Relaxed structures: MgAgSb

Films of MgAgSb with (110) faces were cut to different thicknesses. Each has the bulk's composition, and bare surfaces. The in-plane lattice was held at the bulk's, and all atoms relaxed.

The (110) surface of MgAgSb (F-43m), 4.6 Å film, relaxed in PBEsol (VASP):
6
Lattice="6.4711 0 0 0 4.5758 0 0 0 15.2888" pbc="T T F"
Ag 4.88 0 6.493
Sb 3.3 2.288 6.451
Mg 6.38 2.288 6.8
Mg 3.144 0 8.489
Sb 0.064 0 8.838
Ag 1.645 2.288 8.796

The (110) surface of MgAgSb (F-43m), 6.9 Å film, relaxed in PBEsol (VASP):
9
Lattice="6.4711 0 0 0 4.5758 0 0 0 17.5777" pbc="T T F"
Sb 3.228 2.288 6.294
Ag 4.737 0 6.576
Mg 6.378 2.288 6.753
Sb 0.136 0 8.789
Mg 3.284 0 8.789
Ag 1.866 2.288 8.789
Mg 6.378 2.288 10.825
Ag 4.737 0 11.002
Sb 3.228 2.288 11.283

The (110) surface of MgAgSb (F-43m), 9.2 Å film, relaxed in PBEsol (VASP):
12
Lattice="6.4711 0 0 0 4.5758 0 0 0 19.8665" pbc="T T F"
Sb 3.17 2.288 6.436
Ag 4.74 0 6.524
Mg 6.448 2.288 6.669
Sb 0.085 0 8.698
Mg 3.254 0 8.729
Ag 1.716 2.288 8.898
Ag 4.952 0 10.968
Mg 0.019 2.288 11.137
Sb 3.321 2.288 11.169
Mg 3.212 0 13.197
Ag 1.505 2.288 13.342
Sb 6.406 0 13.431

The (110) surface of MgAgSb (F-43m), 11.4 Å film, relaxed in PBEsol (VASP):
15
Lattice="6.4711 0 0 0 4.5758 0 0 0 22.1553" pbc="T T F"
Sb 3.149 2.288 6.347
Ag 4.7 0 6.556
Mg 6.382 2.288 6.667
Sb 0.062 0 8.745
Mg 3.257 0 8.778
Ag 1.732 2.288 8.798
Ag 4.929 0 11.078
Mg 0.102 2.288 11.078
Sb 3.319 2.288 11.078
Sb 0.062 0 13.41
Mg 3.257 0 13.377
Ag 1.732 2.288 13.358
Mg 6.382 2.288 15.489
Ag 4.7 0 15.599
Sb 3.149 2.288 15.809
